Relaxed structures: W2Se3Te

One point defect at a time was put into W2Se3Te: Se vacancy (site 1 of 3); Se vacancy (site 3 of 3). The perfect cell has 24 atoms. Its lattice was held, and the atoms relaxed.

A neutral Se vacancy (site 1 of 3) in W2Se3Te (P3m1), 24-atom cell, relaxed in rev-vdW-DF2 (VASP):
{"group": "P3m1", "cell": {"a": 6.718, "c": 13.347}, "sites": [["Se", "1a", 0, 0, 0.6168], ["Se", "1c", "2/3", "1/3", 0.3837], ["Se", "3d", 0.0063, 0.5032, 0.6236], ["Se", "3d", 0.1669, 0.3338, 0.3837], ["Se", "3d", 0.5005, 0.001, 0.8703], ["Te", "1c", "2/3", "1/3", 0.117], ["Te", "3d", 0.1663, 0.3326, 0.1169], ["W", "1a", 0, 0, 0.2602], ["W", "1c", "2/3", "1/3", 0.7465], ["W", "3d", 0.0001, 0.5, 0.2597], ["W", "3d", 0.1586, 0.3172, 0.7464]]}

A neutral Se vacancy (site 3 of 3) in W2Se3Te (P3m1), 24-atom cell, relaxed in rev-vdW-DF2 (VASP):
{"group": "P3m1", "cell": {"a": 6.718, "c": 13.347}, "sites": [["Se", "1a", 0, 0, 0.3856], ["Se", "1b", "1/3", "2/3", 0.8737], ["Se", "3d", 0.0007, 0.5003, 0.3857], ["Se", "3d", 0.3321, 0.1661, 0.6207], ["Se", "3d", 0.3396, 0.1698, 0.8675], ["Te", "1a", 0, 0, 0.1189], ["Te", "3d", 0.5002, 0.0003, 0.1188], ["W", "1a", 0, 0, 0.7447], ["W", "1b", "1/3", "2/3", 0.2614], ["W", "3d", 0.0152, 0.5076, 0.7448], ["W", "3d", 0.3335, 0.1667, 0.2618]]}
